Relaxed structures: Sn3SSe5

One point defect at a time was put into Sn3SSe5: Se vacancy (site 1 of 5); Se vacancy (site 5 of 5). The perfect cell has 36 atoms. Its lattice was held, and the atoms relaxed.

A neutral Se vacancy (site 1 of 5) in Sn3SSe5 (P3m1), 36-atom cell, relaxed in PBE+D3(BJ) (VASP):
35
Lattice="7.6244 0 0 -3.8122 6.603 0 0 0 17.9258" pbc="T T T"
Sn 2.041 3.223 0.029
Sn -3.677 6.525 0.029
Sn 0.136 6.525 0.034
Sn -1.758 3.216 0.106
Se 0.202 2.084 1.649
Se 2.03 5.431 1.627
Se 3.936 2.104 1.676
Se -1.76 5.444 1.676
Se 6.002 1.125 4.392
Se 0.121 4.144 4.392
Se 3.753 4.436 4.462
Sn 3.591 0.127 5.501
Sn 5.66 3.335 6.014
Sn 1.852 3.519 6.266
Sn 3.597 6.541 6.266
S 3.706 2.294 7.421
S -2.039 5.548 7.421
S -0.038 2.223 7.525
S 1.547 5.71 7.453
Se 1.851 1.132 10.292
Se 5.636 1.151 10.292
Se -0.085 4.448 10.292
Se 3.719 4.455 10.281
Sn 3.743 0.04 11.904
Sn 7.558 0.039 11.882
Sn 1.839 3.339 11.882
Sn 5.645 3.343 11.882
Se -0.052 2.231 13.48
Se 3.757 2.246 13.492
Se -1.972 5.528 13.492
Se 1.846 5.537 13.501
Se 2.047 1.019 16.355
Se 5.842 1.054 16.376
Se 0.102 4.318 16.376
Se 3.963 4.315 16.395

A neutral Se vacancy (site 5 of 5) in Sn3SSe5 (P3m1), 36-atom cell, relaxed in PBE+D3(BJ) (VASP):
35
Lattice="7.6244 0 0 -3.8122 6.603 0 0 0 17.9258" pbc="T T T"
Sn 1.892 3.148 0.001
Sn 5.705 3.148 0.001
Se -0.013 2.038 1.603
Se 3.799 2.033 1.566
Se -1.899 5.375 1.583
Se 1.873 5.375 1.583
Se 1.906 1.179 4.496
Se 5.691 1.179 4.496
Se -0.013 4.471 4.511
Se 3.799 4.479 4.486
Sn -0.013 0.089 6.071
Sn 3.799 0.091 6.099
Sn -1.922 3.384 6.096
Sn 1.895 3.384 6.096
S -0.013 2.27 7.526
S 3.799 2.314 7.547
S -1.919 5.605 7.526
S 1.892 5.605 7.526
Se -0.013 4.474 10.241
Se 1.877 1.197 10.386
Se 5.721 1.197 10.386
Se 3.799 4.905 10.353
Sn 2.052 3.465 11.672
Sn 5.546 3.465 11.672
Sn 3.799 0.041 11.938
Sn -0.013 0.272 12.468
Se 3.799 2.258 13.474
Se -1.755 5.249 13.571
Se 1.728 5.249 13.571
Se 1.872 0.949 16.281
Se 5.725 0.949 16.281
Se -0.013 4.174 16.309
Se 3.799 4.258 16.326
Sn -0.013 6.436 17.853
Sn 3.799 6.448 17.918
